LiZrPdIn (P-43m)

LiZrPdIn was built from LiZrPdAl (F-43m) by rearranging the Li and Pd atoms into a pattern of space group P-43m, then replacing Al by In.

How was it computed?
r2SCAN: meta-GGA DFT (VASP), gave the structure
HSE06: hybrid DFT (VASP), at the r2SCAN geometry
PBEsol: plane-wave DFT (VASP), relaxed for itself
MACE-MPA-0: machine-learned potential, relaxed for itself

Computing times, on virtual CPUs of a shared Intel Xeon server
Method | k-points | One run
r2SCAN (VASP) | 5×5×5 | not given
r2SCAN (GPAW) | 5×5×5 | 20 min on 8 CPUs
PBEsol (VASP) | 5×5×5 | not given
r2SCAN+rVV10 (VASP) | 5×5×5 | not given
mBEEF (VASP) | 5×5×5 | not given
HSE06 (VASP) | 6×6×6 | not given
MACE-MPA-0 | n/a | under 1 s on 1 CPU
One run is the wall time to compute the 16-atom cell from scratch, at fixed geometry with those k-points, plus any analysis of its bands, orbitals and charges, which differs between methods. HSE06 (VASP) takes its exact exchange from every second k-point along each axis.

HSE06 tends to make a metal's bands too wide and its moments too large, so a GGA is often nearer to measurement. The density of states is a broadened average over interpolated bands, and can be 20% or more from the value at the Fermi level itself.

Where are the atoms?
The crystal is cubic (P-43m). Its primitive cell in extended XYZ format, in Å:
16
Lattice="-6.5556 0 0 0 0 6.5556 0 6.5556 0" pbc="T T T"
Li 0 0 0
Li 0 3.278 3.278
Li -3.278 3.278 0
Li 0 3.278 0
Pd -3.278 0 3.278
Pd -3.278 3.278 3.278
Pd -3.278 0 0
Pd 0 0 3.278
In -4.977 1.699 1.579
In -4.977 4.857 4.977
In -1.579 4.857 1.579
In -1.579 1.699 4.977
Zr -1.695 4.972 4.861
Zr -1.695 1.583 1.695
Zr -4.861 1.583 4.861
Zr -4.861 4.972 1.695

What is known of its stability?
At 0 K, MACE-MPA-0 finds no imaginary vibration at the zone centre.

What does the calculation predict?
Formation energy (eV/atom): r2SCAN gives −0.540, PBEsol gives −0.504, MACE-MPA-0 gives −0.461
Volume per atom (Å³): r2SCAN gives 17.61, PBEsol gives 17.14, MACE-MPA-0 gives 17.83
Bulk modulus (GPa): MACE-MPA-0 gives 80
Density of states within 0.4 eV of E_F (states/eV per atom): r2SCAN gives 0.29, HSE06 gives 0.21, PBEsol gives 0.31

It has no band gap in r2SCAN, and the states at the Fermi level are mainly Zr d and Pd d. It has none in HSE06 either.